Relaxed structures: Cu7Ge

In Cu7Ge, every Cu atom was replaced by Mn or Au. Each began in the structure of Cu7Ge, and the atoms and the lattice relaxed within its symmetry.

Cu7Ge (Fm-3m), relaxed in PBEsol (VASP):
{"group": "Fm-3m", "cell": {"a": 7.223}, "sites": [["Cu", "4a", 0, 0, 0], ["Cu", "24d", 0, 0.25, 0.25], ["Ge", "4b", 0, 0, 0.5]]}

Cu7Ge (Fm-3m), relaxed in rSCAN (GPAW):
{"group": "Fm-3m", "cell": {"a": 7.248}, "sites": [["Cu", "4a", 0, 0, 0], ["Cu", "24d", 0, 0.25, 0.25], ["Ge", "4b", 0, 0, 0.5]]}

Cu7Ge (Fm-3m), relaxed in rMS-RPBEl (VASP):
{"group": "Fm-3m", "cell": {"a": 7.252}, "sites": [["Cu", "4a", 0, 0, 0], ["Cu", "24d", 0, 0.25, 0.25], ["Ge", "4b", 0, 0, 0.5]]}

Mn7Ge (Fm-3m), spin-polarized, relaxed in PBEsol (VASP) (doubtful):
{"group": "Fm-3m", "cell": {"a": 7.085}, "sites": [["Ge", "4b", 0, 0, 0.5], ["Mn", "4a", 0, 0, 0], ["Mn", "24d", 0, 0.25, 0.25]]}

Au7Ge (Fm-3m), unstable to distortion according to a learned potential, relaxed in PBEsol (VASP):
{"group": "Fm-3m", "cell": {"a": 8.182}, "sites": [["Au", "4a", 0, 0, 0], ["Au", "24d", 0, 0.25, 0.25], ["Ge", "4b", 0, 0, 0.5]]}

Au7Ge (Fm-3m), unstable to distortion according to a learned potential, relaxed in rSCAN (GPAW):
{"group": "Fm-3m", "cell": {"a": 8.294}, "sites": [["Au", "4a", 0, 0, 0], ["Au", "24d", 0, 0.25, 0.25], ["Ge", "4b", 0, 0, 0.5]]}

Au7Ge (Fm-3m), unstable to distortion according to a learned potential, relaxed in rMS-RPBEl (VASP):
{"group": "Fm-3m", "cell": {"a": 8.202}, "sites": [["Au", "4a", 0, 0, 0], ["Au", "24d", 0, 0.25, 0.25], ["Ge", "4b", 0, 0, 0.5]]}

Au7Ge (Fm-3m), unstable to distortion according to a learned potential, relaxed in sX-LDA (VASP):
{"group": "Fm-3m", "cell": {"a": 8.225}, "sites": [["Au", "4a", 0, 0, 0], ["Au", "24d", 0, 0.25, 0.25], ["Ge", "4b", 0, 0, 0.5]]}
